Relaxed structures: SrPtAs

In SrPtAs, a fraction x of the Pt atoms was replaced by Pd. Every composition used one cell of 12 atoms with 4 of these sites, and the atoms and the lattice relaxed.

SrPtAs (Fdd2), relaxed in r2SCAN (our DFT code):
{"group": "Fdd2", "cell": {"a": 6.097, "b": 6.098, "c": 14.963}, "sites": [["As", "8a", 0, 0, 0.8317], ["Pt", "8a", 0, 0, 0.666], ["Sr", "8a", 0, 0, 0.2503]]}

SrPtAs (Fdd2), relaxed in PBEsol (our DFT code):
{"group": "Fdd2", "cell": {"a": 6.042, "b": 6.043, "c": 14.878}, "sites": [["As", "8a", 0, 0, 0.8316], ["Pt", "8a", 0, 0, 0.6661], ["Sr", "8a", 0, 0, 0.2503]]}

SrPtAs (Fdd2), relaxed in mBEEF (VASP):
{"group": "Fdd2", "cell": {"a": 6.117, "b": 6.119, "c": 14.782}, "sites": [["As", "8a", 0, 0, 0.8321], ["Pt", "8a", 0, 0, 0.6655], ["Sr", "8a", 0, 0, 0.2504]]}

SrPtAs (started in Fdd2), relaxed in HSE06 (our DFT code):
{"group": "I4_1md", "cell": {"a": 4.305, "c": 14.962}, "sites": [["As", "4a", 0, 0, 0.1685], ["Pt", "4a", 0, 0, 0.3338], ["Sr", "4a", 0, 0, 0.7497]]}

Sr4PdPt3As4 (C2), relaxed in PBEsol (our DFT code):
{"group": "C2", "cell": {"a": 6.044, "b": 14.887, "c": 6.043, "beta": 90.45}, "sites": [["As", "2a", 0, 0.4183, 0], ["As", "2b", 0, 0.9188, 0.5], ["As", "4c", 0.249, 0.1682, 0.2514], ["Pd", "2a", 0, 0.5846, 0], ["Pt", "2b", 0, 0.084, 0.5], ["Pt", "4c", 0.25, 0.3335, 0.251], ["Sr", "2a", 0, 0.9994, 0], ["Sr", "2b", 0, 0.4993, 0.5], ["Sr", "4c", 0.25, 0.2501, 0.7506]]}

Sr2PdPtAs2 (Pc), relaxed in PBEsol (our DFT code):
{"group": "Pc", "cell": {"a": 6.046, "b": 6.046, "c": 8.034, "beta": 112.08}, "sites": [["As", "2a", 0.0804, 0.1235, 0.1627], ["As", "2a", 0.583, 0.3738, 0.664], ["Pd", "2a", 0.4158, 0.3738, 0.3317], ["Pt", "2a", 0.9163, 0.124, 0.8326], ["Sr", "2a", 0.0001, 0.3757, 0.5004], ["Sr", "2a", 0.5004, 0.1256, 0.0005]]}

Sr2PdPtAs2 (Pc), relaxed in mBEEF (VASP):
{"group": "Pc", "cell": {"a": 6.132, "b": 6.132, "c": 8.018, "beta": 112.42}, "sites": [["As", "2a", 0.4147, 0.3725, 0.3341], ["As", "2a", 0.9207, 0.1219, 0.8371], ["Pd", "2a", 0.5848, 0.3733, 0.6694], ["Pt", "2a", 0.0844, 0.1235, 0.1687], ["Sr", "2a", 0.4998, 0.1258, 0.9993], ["Sr", "2a", 0.9996, 0.376, 0.4994]]}

Sr2PdPtAs2 (Pc), relaxed in HSE06 (our DFT code):
{"group": "Pc", "cell": {"a": 6.096, "b": 6.098, "c": 8.099, "beta": 112.05}, "sites": [["As", "2a", 0.4146, 0.372, 0.3353], ["As", "2a", 0.9221, 0.1216, 0.8386], ["Pd", "2a", 0.5845, 0.3726, 0.6687], ["Pt", "2a", 0.0832, 0.1227, 0.1664], ["Sr", "2a", 0.5005, 0.1265, 0.9994], ["Sr", "2a", 0.9991, 0.3767, 0.4997]]}

Sr4Pd3PtAs4 (C2), relaxed in PBEsol (our DFT code):
{"group": "C2", "cell": {"a": 6.048, "b": 14.9, "c": 6.046, "beta": 90.5}, "sites": [["As", "2a", 0, 0.4177, 0], ["As", "2b", 0, 0.9186, 0.5], ["As", "4c", 0.2491, 0.1684, 0.7487], ["Pd", "2a", 0, 0.5836, 0], ["Pd", "4c", 0.2498, 0.8343, 0.2511], ["Pt", "2b", 0, 0.0833, 0.5], ["Sr", "2a", 0, 0.0002, 0], ["Sr", "2b", 0, 0.5001, 0.5], ["Sr", "4c", 0.2498, 0.2495, 0.2494]]}

SrPdAs (I41md), relaxed in r2SCAN (our DFT code):
{"group": "I4_1md", "cell": {"a": 4.321, "c": 15.033}, "sites": [["As", "4a", 0, 0, 0.1682], ["Pd", "4a", 0, 0, 0.3339], ["Sr", "4a", 0, 0, 0.7499]]}

SrPdAs (started in I41md), relaxed in PBEsol (our DFT code):
{"group": "Fdd2", "cell": {"a": 6.048, "b": 6.049, "c": 14.907}, "sites": [["As", "8a", 0, 0, 0.8317], ["Pd", "8a", 0, 0, 0.6661], ["Sr", "8a", 0, 0, 0.2502]]}

SrPdAs (I41md), relaxed in mBEEF (VASP):
{"group": "I4_1md", "cell": {"a": 4.348, "c": 14.856}, "sites": [["As", "4a", 0, 0, 0.1676], ["Pd", "4a", 0, 0, 0.3346], ["Sr", "4a", 0, 0, 0.7498]]}

SrPdAs (started in I41md), relaxed in HSE06 (our DFT code):
{"group": "Fdd2", "cell": {"a": 6.103, "b": 6.104, "c": 15.061}, "sites": [["As", "8a", 0, 0, 0.4184], ["Pd", "8a", 0, 0, 0.5837], ["Sr", "8a", 0, 0, 0.9999]]}
